Relaxed structures: LaRhPdSbAs

Biaxial strain was applied to LaRhPdSbAs in the (001) plane. Positive strain is tensile. Indices refer to the conventional cell of the ordered crystal (P4/nmm). The atoms and the rest of the lattice relaxed, so that the only stress is the imposed one.

LaRhPdSbAs (P4/nmm), relaxed in PBEsol (Quantum ESPRESSO):
{"group": "P4/nmm", "origin": 2, "cell": {"a": 4.474, "c": 10.082}, "sites": [["As", "2b", 0.25, 0.75, 0.5], ["La", "2c", 0.25, 0.25, 0.7341], ["Pd", "2a", 0.25, 0.75, 0], ["Rh", "2c", 0.25, 0.25, 0.3995], ["Sb", "2c", 0.25, 0.25, 0.1433]]}

LaRhPdSbAs (P4/nmm), -1.5% biaxial strain in the (001) plane, relaxed in r2SCAN (VASP):
{"group": "P4/nmm", "origin": 2, "cell": {"a": 4.454, "c": 10.281}, "sites": [["As", "2b", 0.25, 0.75, 0.5], ["La", "2c", 0.25, 0.25, 0.7329], ["Pd", "2a", 0.25, 0.75, 0], ["Rh", "2c", 0.25, 0.25, 0.3994], ["Sb", "2c", 0.25, 0.25, 0.1447]]}

LaRhPdSbAs (P4/nmm), -1.5% biaxial strain in the (001) plane, relaxed in PBEsol (Quantum ESPRESSO):
{"group": "P4/nmm", "origin": 2, "cell": {"a": 4.407, "c": 10.251}, "sites": [["As", "2b", 0.25, 0.75, 0.5], ["La", "2c", 0.25, 0.25, 0.7335], ["Pd", "2a", 0.25, 0.75, 0], ["Rh", "2c", 0.25, 0.25, 0.3965], ["Sb", "2c", 0.25, 0.25, 0.1445]]}

LaRhPdSbAs (P4/nmm), -3% biaxial strain in the (001) plane, relaxed in r2SCAN (VASP):
{"group": "P4/nmm", "origin": 2, "cell": {"a": 4.386, "c": 10.466}, "sites": [["As", "2b", 0.25, 0.75, 0.5], ["La", "2c", 0.25, 0.25, 0.7325], ["Pd", "2a", 0.25, 0.75, 0], ["Rh", "2c", 0.25, 0.25, 0.3961], ["Sb", "2c", 0.25, 0.25, 0.1458]]}

LaRhPdSbAs (P4/nmm), -3% biaxial strain in the (001) plane, relaxed in PBEsol (Quantum ESPRESSO):
{"group": "P4/nmm", "origin": 2, "cell": {"a": 4.34, "c": 10.455}, "sites": [["As", "2b", 0.25, 0.75, 0.5], ["La", "2c", 0.25, 0.25, 0.7327], ["Pd", "2a", 0.25, 0.75, 0], ["Rh", "2c", 0.25, 0.25, 0.3929], ["Sb", "2c", 0.25, 0.25, 0.1456]]}

LaRhPdSbAs (P4/nmm), -4.5% biaxial strain in the (001) plane, relaxed in r2SCAN (VASP):
{"group": "P4/nmm", "origin": 2, "cell": {"a": 4.318, "c": 10.68}, "sites": [["As", "2b", 0.25, 0.75, 0.5], ["La", "2c", 0.25, 0.25, 0.7314], ["Pd", "2a", 0.25, 0.75, 0], ["Rh", "2c", 0.25, 0.25, 0.392], ["Sb", "2c", 0.25, 0.25, 0.1466]]}

LaRhPdSbAs (P4/nmm), -4.5% biaxial strain in the (001) plane, relaxed in PBEsol (Quantum ESPRESSO):
{"group": "P4/nmm", "origin": 2, "cell": {"a": 4.273, "c": 10.665}, "sites": [["As", "2b", 0.25, 0.75, 0.5], ["La", "2c", 0.25, 0.25, 0.7314], ["Pd", "2a", 0.25, 0.75, 0], ["Rh", "2c", 0.25, 0.25, 0.3891], ["Sb", "2c", 0.25, 0.25, 0.1463]]}

LaRhPdSbAs (P4/nmm), -4.5% biaxial strain in the (001) plane, other dimensions held, relaxed in r2SCAN (VASP):
{"group": "P4/nmm", "origin": 2, "cell": {"a": 4.318, "c": 10.127}, "sites": [["As", "2b", 0.25, 0.75, 0.5], ["La", "2c", 0.25, 0.25, 0.7346], ["Pd", "2a", 0.25, 0.75, 0], ["Rh", "2c", 0.25, 0.25, 0.3963], ["Sb", "2c", 0.25, 0.25, 0.1454]]}

LaRhPdSbAs (P4/nmm), -4.5% biaxial strain in the (001) plane, other dimensions held, relaxed in PBEsol (Quantum ESPRESSO):
{"group": "P4/nmm", "origin": 2, "cell": {"a": 4.273, "c": 10.081}, "sites": [["As", "2b", 0.25, 0.75, 0.5], ["La", "2c", 0.25, 0.25, 0.7349], ["Pd", "2a", 0.25, 0.75, 0], ["Rh", "2c", 0.25, 0.25, 0.394], ["Sb", "2c", 0.25, 0.25, 0.1453]]}
